Crystal record: CaAg2P2 (I4/mmm)

The starting structure is that of CaCu2P2 (I4/mmm), with Cu replaced by Ag.

We optimised the atoms and lattice with plane-wave PBE in Quantum ESPRESSO, keeping the symmetry. For comparison we relaxed it with the machine-learned potential SevenNet-l3i5.

Computing times, on virtual CPUs of a shared server
Method | k-points | One run
PBE (Quantum ESPRESSO) | 9×9×9 | 80 s on 2 CPUs
SevenNet-l3i5 | n/a | under 1 s on 1 CPU
One run is the wall time to compute the 5-atom cell from scratch, at fixed geometry with those k-points, plus any analysis of its bands, orbitals and charges, which differs between methods.

The density of states is a broadened average over interpolated bands, and can be 20% or more from the value at the Fermi level itself. The formation energy's elemental references include orthorhombic P.

The crystal is tetragonal (I4/mmm). Its primitive cell in POSCAR format:
CaAg2P2
1.0
-4.189 0 0
0 -4.189 0
-2.0945 -2.0945 5.526
P Ca Ag
2 1 2
Direct
0.397 0.397 0.206
0.603 0.603 0.794
0 0 0
0.75 0.25 0.5
0.25 0.75 0.5

Formation energy (eV/atom): PBE gives −0.399, SevenNet-l3i5 gives −0.423
Volume per atom (Å³): PBE gives 19.39, SevenNet-l3i5 gives 19.11
Density of states at E_F (states/eV per atom): PBE gives 0.38

It has no band gap in PBE.

At 0 K, SevenNet-l3i5 finds almost no stiffness against one strain.